Gd2Pd2Cd (P4/mbm)

The starting structure is Materials Project mp-603326.

VASP relaxed the atoms and the lattice in PBE+U, with PBE PAW potentials (Pd, Cd, Gd), a 520 eV cutoff, Gaussian smearing of 0.1 eV, U = 6 eV on Gd f and 4×4×7 k-points along the computed cell's own vectors. The spins are collinear and spin–orbit coupling is left out, so no moment has an orbital part. An atom's moment is the part within a sphere round it, so the atoms' moments needn't add up to the cell's. In a test, a search of spin orders like the one below ended with antiparallel spins for three in four known antiferromagnets, and with parallel ones for seven in eight ferromagnets.

Computing times, on virtual CPUs of a shared server
Method | k-points | Work | Runs | Total CPU time
PBE+U (VASP) | 4×4×7 | 1 cell of 10 atoms, relaxed | 7 | 65 h
A total includes any relaxation, mostly from another method's geometry, and further runs for band edges, spin states, other properties or references, whose cells and meshes can differ.

The PBE+U formation energy is against the pure elements, each relaxed by the same method, and has no fitted corrections. In a test on known compounds, such values lay typically 0.05 eV per atom from measured enthalpies, and over 0.18 in one case of ten. It doesn't show whether the crystal is stable against other compounds.

The crystal is tetragonal, P4/mbm (No. 127), with a = 7.813 Å, c = 3.778 Å. These and the sites are of the conventional cell, and the computed one has 10 atoms.

Element | Site | Position | Spin moment in PBE+U (μB)
Pd | 4g | 0.1279, 0.3721, 0 | 0.01
Cd | 2a | 0, 0, 0 | 0.03
Gd | 4h | 0.3277, 0.1723, 1/2 | 6.98

Net spin moment of the 10-atom cell: PBE+U gives 29.90 μB
Formation energy: PBE+U gives −0.746 eV/atom
Volume: PBE+U gives 23.06 Å³ per atom

In PBE+U the state given has parallel spins, and no gap or one of under 0.1 eV. Its spins started with sizes of 7 μB on Gd. The crystal was first relaxed from a start with parallel spins, and one other pattern of signs was then tried at that geometry. The first state is the one given. The other had antiparallel spins that cancel, and lay 8 meV per atom of Gd above it. So small a difference leaves the true order open. The relaxation kept the symmetry of the atoms and their starting spins. Any distortions of under 0.02 Å were then averaged out.